Relaxed structures: Zr4WC5

One point defect at a time was put into Zr4WC5: Zr vacancy (site 2 of 2); H interstitial. The perfect cell has 30 atoms. Its lattice was held, and the atoms relaxed.

Zr4WC5 (R-3m), relaxed in r2SCAN (VASP):
{"group": "R-3m", "cell": {"a": 3.275, "c": 40.167}, "sites": [["C", "3a", 0, 0, 0], ["C", "6c", 0, 0, 0.1961], ["C", "6c", 0, 0, 0.4019], ["W", "3b", 0, 0, 0.5], ["Zr", "6c", 0, 0, 0.1023], ["Zr", "6c", 0, 0, 0.2992]]}

A neutral Zr vacancy (site 2 of 2) in Zr4WC5 (R-3m), 30-atom cell, relaxed in r2SCAN (VASP):
29
Lattice="-4.9119 -2.8359 0 4.9119 -2.8359 0 1.6373 0.9453 13.3891" pbc="T T T"
Zr 1.638 -4.725 1.363
Zr 3.276 -1.891 1.363
C 0 -3.893 2.822
C 3.178 -3.725 2.822
C 1.734 -0.89 2.825
Zr -1.609 -2.82 4.042
Zr 1.61 -2.818 4.041
Zr 0.002 -0.033 4.041
C 1.637 -4.72 5.524
C -0.004 -1.893 5.499
C 3.28 -1.894 5.524
W -0.002 -3.778 6.679
W 1.626 -0.952 6.707
W -1.636 -0.949 6.679
C -1.638 -2.836 7.888
C 1.632 -2.827 7.89
C 0.005 -0.009 7.89
Zr 1.638 -4.711 9.294
Zr -0.013 -1.898 9.307
Zr 3.288 -1.898 9.294
C 0 -3.781 10.608
C -1.637 -0.945 10.608
C 1.637 -0.945 10.655
Zr -1.659 -2.848 12.069
Zr 1.639 -2.81 12.069
Zr 0.023 -0.011 12.069
C 1.638 -4.604 13.326
C -0.105 -1.951 13.327
C 3.381 -1.951 13.326

A neutral H interstitial in Zr4WC5 (R-3m), 30-atom cell, relaxed in r2SCAN (VASP):
31
Lattice="-4.9119 -2.8359 0 4.9119 -2.8359 0 1.6373 0.9453 13.3891" pbc="T T T"
C -1.626 -2.841 0.02
C 1.643 -2.843 0.036
C 0.007 -0.008 0.036
Zr -3.272 -1.903 1.412
Zr 0.003 -1.901 1.409
Zr 3.275 -1.899 1.412
C 0.002 -3.798 2.781
C -1.641 -0.953 2.781
C 1.639 -0.955 2.779
Zr -1.633 -2.845 4.137
Zr 1.624 -2.845 4.131
Zr -0.005 -0.024 4.131
C -3.282 -1.906 5.491
C 3.268 -1.907 5.491
C -0.011 -1.909 5.578
W -0.001 -3.97 6.698
W 3.12 -3.705 6.698
W 1.77 -0.88 6.705
C -1.681 -2.872 7.895
C 1.647 -2.859 7.895
C 4.906 -2.833 7.895
Zr -0.043 -1.927 9.111
Zr 1.618 -4.721 9.333
Zr 3.28 -1.927 9.333
C 1.677 -0.934 10.646
C -0.009 -3.807 10.651
C -1.654 -0.957 10.651
H 0.723 -1.484 10.944
Zr 1.665 -2.884 12.103
Zr -1.616 -2.835 12.065
Zr 4.894 -2.805 12.103

A neutral H interstitial in Zr4WC5 (R-3m), 30-atom cell, relaxed in PBEsol (Quantum ESPRESSO):
31
Lattice="-4.8704 -2.8119 0 4.8704 -2.8119 0 1.6235 0.9373 13.2745" pbc="T T T"
C -1.611 -2.816 0.02
C 1.63 -2.817 0.036
C 0.009 -0.009 0.036
Zr -3.242 -1.886 1.397
Zr 0.003 -1.884 1.398
Zr 3.25 -1.882 1.397
C 0.003 -3.765 2.755
C -1.626 -0.944 2.755
C 1.627 -0.947 2.754
Zr -1.623 -2.823 4.1
Zr 1.617 -2.823 4.095
Zr -0.003 -0.017 4.095
C -3.253 -1.889 5.445
C 3.241 -1.89 5.445
C -0.01 -1.892 5.54
W -0.001 -3.893 6.643
W 3.131 -3.695 6.643
W 1.719 -0.894 6.647
C -1.652 -2.84 7.819
C 1.622 -2.828 7.822
C -0.005 -0.01 7.822
Zr -0.04 -1.909 9.069
Zr 1.606 -4.686 9.233
Zr 3.249 -1.907 9.233
C -0.006 -3.768 10.561
C -1.632 -0.95 10.561
C 1.654 -0.931 10.557
H 0.685 -1.491 10.884
Zr 1.655 -2.859 11.991
Zr -1.606 -2.813 11.957
Zr 4.855 -2.778 11.991
